Tetragonal Ta4PtNi from first principles

The starting structure is a calculated one from the Alexandria database (agm003756937).

How was it computed?
The geometry is from r2SCAN (our DFT code, 500 eV cutoff) under symmetry constraints. Single-point runs followed with the hybrid HSE06 (our DFT code). Values from PBEsol (our DFT code) follow a separate relaxation.

Computing times, on virtual CPUs of a shared AMD EPYC server
Method | k-points | One run
r2SCAN (our DFT code) | 5×5×7 | 46 s on 1 CPU
r2SCAN (VASP) | 5×5×7 | not given
PBEsol (our DFT code) | 5×5×7 | 29 s on 1 CPU
r2SCAN+rVV10 (our DFT code) | 5×5×7 | 61 s on 1 CPU
HSE06 (our DFT code) | 5×5×7 | 48 s on 8 CPUs
One run is the wall time to compute the 12-atom cell from scratch, at fixed geometry with those k-points, plus any analysis of its bands, orbitals and charges, which differs between methods.

The properties listed below are for a state with no moment on Ni. HSE06 tends to make a metal's bands too wide and its moments too large, so a GGA is often nearer to measurement. The density of states is a broadened average over interpolated bands, and can be 20% or more from the value at the Fermi level itself.

Where are the atoms?
The crystal is tetragonal (P4/mcc). Its primitive cell in extended XYZ format, in Å:
12
Lattice="6.2823 0 0 0 6.2823 0 0 0 5.0272" pbc="T T T"
Ni 0 0 1.257
Ni 0 0 3.77
Ta 0.932 2.102 0
Ta 5.351 4.18 0
Ta 4.18 0.932 0
Ta 2.102 5.351 0
Ta 0.932 4.18 2.514
Ta 5.351 2.102 2.514
Ta 4.18 5.351 2.514
Ta 2.102 0.932 2.514
Pt 3.141 3.141 1.257
Pt 3.141 3.141 3.77

What does the calculation predict?
Property | Method and value
Formation energy (eV/atom) | r2SCAN gives −0.341, PBEsol gives −0.322
Volume per atom (Å³) | r2SCAN gives 16.53, PBEsol gives 16.28
Bulk modulus (GPa) | PBEsol gives 242
Density of states within 0.4 eV of E_F (states/eV per atom) | r2SCAN gives 0.81, HSE06 gives 0.61, PBEsol gives 0.88
Shear modulus (GPa) | PBEsol gives 100
Debye temperature from elasticity (K) | PBEsol gives 323

It has no band gap in r2SCAN. It has none in HSE06 either. The force field EAM disagrees on the shear modulus, giving 49 GPa.

What is known of its stability?
At 0 K, PBEsol finds no imaginary vibration at the zone centre.